Relaxed structures: Mg4In3Ga2

Films of Mg4In3Ga2 were cut with (001), (100) or (110) faces. Each has the bulk's composition, and bare surfaces. Indices refer to the conventional cell of the ordered crystal (C2/m). The in-plane lattice was held at the bulk's, and all atoms relaxed.

The (001) surface of Mg4In3Ga2 (C2/m), 8.9 Å film, relaxed in r2SCAN:
9
Lattice="4.4664 0 0 -2.2332 4.8141 0 0 0 20.9473" pbc="T T F"
Ga 2.233 0.055 6.677
Mg 0 1.975 7.135
In 2.233 3.884 8.22
Mg 2.233 1.023 9.427
In 0 2.888 10.474
Mg 2.233 4.753 11.521
In 2.233 1.892 12.727
Mg 0 3.802 13.812
Ga 0 0.908 14.271

The (001) surface of Mg4In3Ga2 (C2/m), 8.9 Å film, relaxed in PBEsol:
9
Lattice="4.4385 0 0 -2.2192 4.8279 0 0 0 20.9473" pbc="T T F"
Ga 2.219 0.088 6.678
Mg 0 2.014 7.146
In 2.219 3.906 8.249
Mg 2.219 1.028 9.432
In 0 2.897 10.474
Mg 2.219 4.765 11.516
In 2.219 1.887 12.698
Mg 0 3.779 13.801
Ga 0 0.877 14.269

The (100) surface of Mg4In3Ga2 (C2/m), 9.2 Å film, relaxed in r2SCAN:
18
Lattice="4.4664 0 0 0 9.4534 0 0 0 20.935" pbc="T T F"
In 0 6.169 6.498
Mg 0 9.436 6.784
Ga 0 2.899 7.037
Mg 2.233 4.626 7.893
In 2.233 7.787 7.987
Mg 2.233 1.611 8.351
Ga 0 3.345 9.645
Mg 0 6.377 9.674
In 0 0.193 9.888
In 2.233 4.75 11.047
Ga 2.233 1.598 11.29
Mg 2.233 8.019 11.261
Mg 0 3.331 12.584
In 0 6.609 12.948
Mg 0 0.317 13.042
Ga 2.233 2.043 13.898
Mg 2.233 4.96 14.151
In 2.233 8.227 14.438

The (100) surface of Mg4In3Ga2 (C2/m), 9.2 Å film, relaxed in PBEsol:
18
Lattice="4.4385 0 0 0 9.3759 0 0 0 20.935" pbc="T T F"
In 0 6.117 6.524
Mg 0 9.367 6.728
Ga 0 2.939 7.024
Mg 2.219 4.597 7.952
In 2.219 7.747 8.011
Mg 2.219 1.588 8.303
Ga 0 3.247 9.69
Mg 0 6.301 9.681
In 0 0.166 9.849
In 2.219 4.736 11.086
Ga 2.219 1.655 11.245
Mg 2.219 7.977 11.254
Mg 0 3.313 12.632
In 0 6.53 12.924
Mg 0 0.305 12.983
Ga 2.219 1.963 13.911
Mg 2.219 4.91 14.207
In 2.219 8.16 14.411

The (110) surface of Mg4In3Ga2 (C2/m), 8.0 Å film, relaxed in r2SCAN:
18
Lattice="9.4534 -0.0256 0 -1.5176 5.0853 0 0 0 19.7711" pbc="T T F"
In 2.487 0.879 6.425
Ga 5.243 0.31 6.631
Mg 5.31 3.101 6.932
Mg 7.822 1.022 7.235
In -1.092 3.993 7.698
Mg 2.015 3.456 7.844
Ga 3.97 1.516 8.957
In 4.499 4.676 9.525
Mg -0.081 1.739 9.8
Mg 6.515 2.636 9.971
In 0.417 4.784 10.246
Ga 2.464 2.858 10.814
Mg 4.42 0.918 11.927
In 7.526 0.382 12.073
Mg 8.065 3.326 12.536
Mg 1.124 1.273 12.839
Ga 1.191 4.065 13.14
In 3.947 3.495 13.346

The (110) surface of Mg4In3Ga2 (C2/m), 8.0 Å film, relaxed in PBEsol (doubtful: this method may have relaxed the cell to another structure than the given one):
18
Lattice="9.3759 -0.0009 0 -1.4918 5.0999 0 0 0 19.7711" pbc="T T F"
In 2.093 0.772 6.532
Ga 4.936 0.33 6.673
Mg 7.651 0.901 6.843
Mg 5.088 3.049 7.208
In 8.117 3.713 7.623
Mg 1.901 3.418 7.895
Ga 3.512 1.204 9.079
In 6.14 0.107 9.459
Mg -0.141 1.342 9.478
Mg 6.534 3.065 10.293
In 0.253 4.3 10.312
Ga 2.881 3.203 10.692
Mg 4.492 0.989 11.876
In 7.652 0.693 12.149
Mg 1.305 1.358 12.563
Mg 8.117 3.505 12.928
Ga 1.456 4.077 13.098
In 4.3 3.635 13.239
